Relaxed structures: WP2

Biaxial strain was applied to WP2 in the (010) plane. Positive strain is tensile. The atoms and the rest of the lattice relaxed, so that the only stress is the imposed one.

WP2 (C2/m), -0.5% biaxial strain in the (010) plane, relaxed in PBEsol (GPAW):
{"group": "C2/m", "cell": {"a": 8.425, "b": 3.161, "c": 7.415, "beta": 119.21}, "sites": [["P", "4i", 0.1011, 0.5, 0.399], ["P", "4i", 0.1388, 0, 0.0249], ["W", "4i", 0.1576, 0, 0.7059]]}

WP2 (C2/m), +0.5% biaxial strain in the (010) plane, relaxed in PBEsol (GPAW):
{"group": "C2/m", "cell": {"a": 8.509, "b": 3.142, "c": 7.49, "beta": 119.21}, "sites": [["P", "4i", 0.1013, 0.5, 0.3997], ["P", "4i", 0.1385, 0, 0.0246], ["W", "4i", 0.1574, 0, 0.7062]]}

WP2 (C2/m), +1% biaxial strain in the (010) plane, relaxed in PBEsol (GPAW):
{"group": "C2/m", "cell": {"a": 8.552, "b": 3.132, "c": 7.527, "beta": 119.21}, "sites": [["P", "4i", 0.1013, 0.5, 0.4001], ["P", "4i", 0.1384, 0, 0.0245], ["W", "4i", 0.1573, 0, 0.7063]]}

WP2 (C2/m), +1% biaxial strain in the (010) plane, other dimensions held, relaxed in PBEsol (GPAW):
{"group": "C2/m", "cell": {"a": 8.552, "b": 3.151, "c": 7.527, "beta": 119.21}, "sites": [["P", "4i", 0.101, 0.5, 0.4001], ["P", "4i", 0.1387, 0, 0.0248], ["W", "4i", 0.1573, 0, 0.7063]]}
